Relaxed structures: Ag2GeS3

Biaxial strain was applied to Ag2GeS3 in the (010) plane. Positive strain is tensile. Indices refer to the conventional cell of the ordered crystal (Cc). The atoms and the rest of the lattice relaxed, so that the only stress is the imposed one.

Ag2GeS3 (Cc), relaxed in HSE06:
{"group": "Cc", "cell": {"a": 6.805, "b": 12.408, "c": 6.655, "beta": 105.42}, "sites": [["Ag", "4a", 0.4873, 0.2434, 0.9907], ["Ag", "4a", 0.4999, 0.4031, 0.5016], ["Ge", "4a", 0.0272, 0.4207, 0.0198], ["S", "4a", 0.3578, 0.4194, 0.1008], ["S", "4a", 0.3804, 0.223, 0.5991], ["S", "4a", 0.3985, 0.0664, 0.1586]]}

Ag2GeS3 (Cc), -1% biaxial strain in the (010) plane, relaxed in HSE06:
{"group": "Cc", "cell": {"a": 6.738, "b": 12.512, "c": 6.586, "beta": 105.4}, "sites": [["Ag", "4a", 0.4853, 0.2424, 0.9947], ["Ag", "4a", 0.4988, 0.4012, 0.501], ["Ge", "4a", 0.0276, 0.4206, 0.0199], ["S", "4a", 0.3609, 0.4201, 0.0984], ["S", "4a", 0.3809, 0.2223, 0.5993], ["S", "4a", 0.3976, 0.0657, 0.1573]]}

Ag2GeS3 (Cc), -1% biaxial strain in the (010) plane, relaxed in PBEsol:
{"group": "Cc", "cell": {"a": 6.633, "b": 12.202, "c": 6.589, "beta": 106.81}, "sites": [["Ag", "4a", 0.0013, 0.0943, 0.0006], ["Ag", "4a", 0.4805, 0.2384, 0.99], ["Ge", "4a", 0.0276, 0.4177, 0.0217], ["S", "4a", 0.3715, 0.4168, 0.1047], ["S", "4a", 0.3766, 0.2296, 0.6002], ["S", "4a", 0.3936, 0.0683, 0.1534]]}

Ag2GeS3 (Cc), -1% biaxial strain in the (010) plane, relaxed in r2SCAN:
{"group": "Cc", "cell": {"a": 6.67, "b": 12.489, "c": 6.57, "beta": 105.4}, "sites": [["Ag", "4a", 0.0015, 0.0992, 0.0011], ["Ag", "4a", 0.4789, 0.2392, 0.9937], ["Ge", "4a", 0.0292, 0.4194, 0.0213], ["S", "4a", 0.3664, 0.4193, 0.0989], ["S", "4a", 0.3783, 0.2239, 0.5982], ["S", "4a", 0.3968, 0.0654, 0.1574]]}

Ag2GeS3 (Cc), -0.5% biaxial strain in the (010) plane, relaxed in HSE06:
{"group": "Cc", "cell": {"a": 6.772, "b": 12.461, "c": 6.62, "beta": 105.4}, "sites": [["Ag", "4a", 0.4866, 0.2428, 0.9929], ["Ag", "4a", 0.4992, 0.4022, 0.5012], ["Ge", "4a", 0.0273, 0.4207, 0.0198], ["S", "4a", 0.3592, 0.4196, 0.0995], ["S", "4a", 0.3808, 0.2227, 0.5994], ["S", "4a", 0.3979, 0.066, 0.1579]]}

Ag2GeS3 (Cc), -0.5% biaxial strain in the (010) plane, relaxed in PBEsol:
{"group": "Cc", "cell": {"a": 6.666, "b": 12.147, "c": 6.623, "beta": 106.81}, "sites": [["Ag", "4a", 0.0021, 0.0934, 0.0007], ["Ag", "4a", 0.4823, 0.2393, 0.9887], ["Ge", "4a", 0.0269, 0.4179, 0.0212], ["S", "4a", 0.3695, "5/12", 0.106], ["S", "4a", 0.3766, 0.2299, 0.6006], ["S", "4a", 0.3936, 0.069, 0.1534]]}

Ag2GeS3 (Cc), -0.5% biaxial strain in the (010) plane, relaxed in r2SCAN:
{"group": "Cc", "cell": {"a": 6.704, "b": 12.431, "c": 6.603, "beta": 105.4}, "sites": [["Ag", "4a", 0.0025, 0.0981, 0.0015], ["Ag", "4a", 0.4801, 0.2399, 0.9916], ["Ge", "4a", 0.0287, 0.4194, 0.0211], ["S", "4a", 0.3646, 0.419, 0.1003], ["S", "4a", 0.3779, 0.2243, 0.5982], ["S", "4a", 0.3972, 0.0659, 0.1579]]}

Ag2GeS3 (Cc), +0.5% biaxial strain in the (010) plane, relaxed in HSE06:
{"group": "Cc", "cell": {"a": 6.84, "b": 12.363, "c": 6.686, "beta": 105.4}, "sites": [["Ag", "4a", 0.4901, 0.2443, 0.9896], ["Ag", "4a", 0.499, 0.4039, 0.501], ["Ge", "4a", 0.0266, 0.4208, 0.0195], ["S", "4a", 0.356, 0.4191, 0.1014], ["S", "4a", 0.3807, 0.2233, 0.5998], ["S", "4a", 0.3986, 0.0668, 0.1592]]}

Ag2GeS3 (Cc), +0.5% biaxial strain in the (010) plane, relaxed in PBEsol:
{"group": "Cc", "cell": {"a": 6.733, "b": 12.036, "c": 6.689, "beta": 106.81}, "sites": [["Ag", "4a", 0.0038, 0.0917, 0.0008], ["Ag", "4a", 0.4857, 0.2411, 0.986], ["Ge", "4a", 0.0256, 0.4182, 0.0203], ["S", "4a", 0.3657, 0.4163, 0.1085], ["S", "4a", 0.3766, 0.2305, 0.6014], ["S", "4a", 0.3937, 0.0702, 0.1535]]}

Ag2GeS3 (Cc), +0.5% biaxial strain in the (010) plane, relaxed in r2SCAN:
{"group": "Cc", "cell": {"a": 6.771, "b": 12.317, "c": 6.67, "beta": 105.4}, "sites": [["Ag", "4a", 0.0046, 0.0959, 0.0024], ["Ag", "4a", 0.4825, 0.2414, 0.9873], ["Ge", "4a", 0.0278, 0.4196, 0.0209], ["S", "4a", 0.3609, 0.4184, 0.1033], ["S", "4a", 0.3773, 0.2252, 0.5979], ["S", "4a", 0.398, 0.067, 0.1588]]}

Ag2GeS3 (Cc), +1% biaxial strain in the (010) plane, relaxed in HSE06:
{"group": "Cc", "cell": {"a": 6.874, "b": 12.313, "c": 6.719, "beta": 105.4}, "sites": [["Ag", "4a", 0.4913, 0.2449, 0.988], ["Ag", "4a", 0.4991, 0.4047, 0.5009], ["Ge", "4a", 0.0265, 0.4209, 0.0196], ["S", "4a", 0.3545, 0.4189, 0.1022], ["S", "4a", 0.3806, 0.2236, 0.6], ["S", "4a", 0.3991, 0.0671, 0.16]]}

Ag2GeS3 (Cc), +1% biaxial strain in the (010) plane, relaxed in PBEsol:
{"group": "Cc", "cell": {"a": 6.767, "b": 11.98, "c": 6.723, "beta": 106.81}, "sites": [["Ag", "4a", 0.0046, 0.0908, 0.001], ["Ag", "4a", 0.4872, 0.242, 0.9846], ["Ge", "4a", 0.0251, 0.4183, 0.02], ["S", "4a", 0.3639, 0.4161, 0.1097], ["S", "4a", 0.3765, 0.2309, 0.6017], ["S", "4a", 0.3938, 0.0708, 0.1536]]}

Ag2GeS3 (Cc), +1% biaxial strain in the (010) plane, relaxed in r2SCAN:
{"group": "Cc", "cell": {"a": 6.805, "b": 12.26, "c": 6.703, "beta": 105.4}, "sites": [["Ag", "4a", 0.0057, 0.0948, 0.0029], ["Ag", "4a", 0.4837, 0.2423, 0.9852], ["Ge", "4a", 0.0273, 0.4197, 0.0208], ["S", "4a", 0.3591, 0.4181, 0.1048], ["S", "4a", 0.3769, 0.2256, 0.5977], ["S", "4a", 0.3984, 0.0676, 0.1592]]}

Ag2GeS3 (Cc), +1% biaxial strain in the (010) plane, other dimensions held, relaxed in HSE06:
{"group": "Cc", "cell": {"a": 6.874, "b": 12.413, "c": 6.719, "beta": 105.4}, "sites": [["Ag", "4a", 0.4906, 0.2446, 0.989], ["Ag", "4a", 0.4975, 0.4042, 0.501], ["Ge", "4a", 0.0268, 0.421, 0.0196], ["S", "4a", 0.3551, 0.4189, 0.1015], ["S", "4a", 0.3817, 0.2229, 0.5998], ["S", "4a", 0.3995, 0.0666, 0.1597]]}

Ag2GeS3 (Cc), +1% biaxial strain in the (010) plane, other dimensions held, relaxed in PBEsol:
{"group": "Cc", "cell": {"a": 6.767, "b": 12.092, "c": 6.723, "beta": 106.81}, "sites": [["Ag", "4a", 0.002, 0.0914, 0.0007], ["Ag", "4a", 0.4878, 0.242, 0.9867], ["Ge", "4a", 0.025, 0.4184, 0.0196], ["S", "4a", 0.3643, 0.4163, 0.1085], ["S", "4a", 0.3782, 0.2302, 0.6024], ["S", "4a", 0.3937, 0.0705, 0.1528]]}

Ag2GeS3 (Cc), +1% biaxial strain in the (010) plane, other dimensions held, relaxed in r2SCAN:
{"group": "Cc", "cell": {"a": 6.805, "b": 12.373, "c": 6.703, "beta": 105.4}, "sites": [["Ag", "4a", 0.0023, 0.0957, 0.002], ["Ag", "4a", 0.4849, 0.2423, 0.9879], ["Ge", "4a", 0.0273, 0.4199, 0.0204], ["S", "4a", 0.3595, 0.4184, 0.103], ["S", "4a", 0.3789, 0.2247, 0.5989], ["S", "4a", 0.3981, 0.0672, 0.1585]]}
